Monoclinic HfPt2SeS4Te from first principles

HfPt2SeS4Te was modelled from HfPt2Se5Te (Cm; itself made from PtSe2 by substitution) by replacing 80% of the Se by S in an ordered pattern.

Method
VASP relaxed the cell in r2SCAN+D3(BJ), with PBE PAW potentials (S, Se, Te, Hf_pv, Pt), a 450 eV cutoff, Gaussian smearing of 0.1 eV. A copy was also relaxed with PBE+D3(BJ) (VASP).

Computing times, on virtual CPUs of a shared server
Method | k-points | One run
r2SCAN+D3(BJ) (VASP) | 9×6×9 | not given
r2SCAN+D3(BJ) (GPAW) | 9×6×9 | 20 min on 8 CPUs
PBE+D3(BJ) (VASP) | 9×6×9 | not given
One run is the wall time to compute the 9-atom cell from scratch, at fixed geometry with those k-points, plus any analysis of its bands, orbitals and charges, which differs between methods.

The density of states is a broadened average over interpolated bands, and can be 20% or more from the value at the Fermi level itself. The orbitals' densities at the program's own Fermi level add up to more than the r2SCAN+D3(BJ) density of states. Two such values in three are over 10% too low, and some by half. The formation energy's elemental references include the S8 molecule.

Structure
The crystal is monoclinic (Cm). Its primitive cell in POSCAR format:
HfPt2SeS4Te
1.0
0 3.629 0
0.1387 0 5.9127
9.1763 -1.8145 0.2328
S Se Te Hf Pt
4 1 1 1 2
Direct
0.8928 0.724 0.7856
0.4506 0.2334 0.9011
0.2209 0.8115 0.4417
0.0999 0.2011 0.1998
0.5566 0.7542 0.1132
0.772 0.2966 0.5439
0.3494 0.9802 0.6987
0.9951 0.9851 0.9901
0.6629 0.0138 0.3257

Properties
Formation energy (eV/atom): r2SCAN+D3(BJ) gives −0.800, PBE+D3(BJ) gives −0.703
Volume per atom (Å³): r2SCAN+D3(BJ) gives 21.86, PBE+D3(BJ) gives 21.01
Density of states within 0.4 eV of E_F (states/eV per atom): r2SCAN+D3(BJ) gives 0.16, PBE+D3(BJ) gives 0.20

It has no band gap in r2SCAN+D3(BJ).

Stability
Its r2SCAN+D3(BJ) energy of mixing from HfPt2Se5Te and HfPt2S5Te in the Cm structure is −17 meV/atom.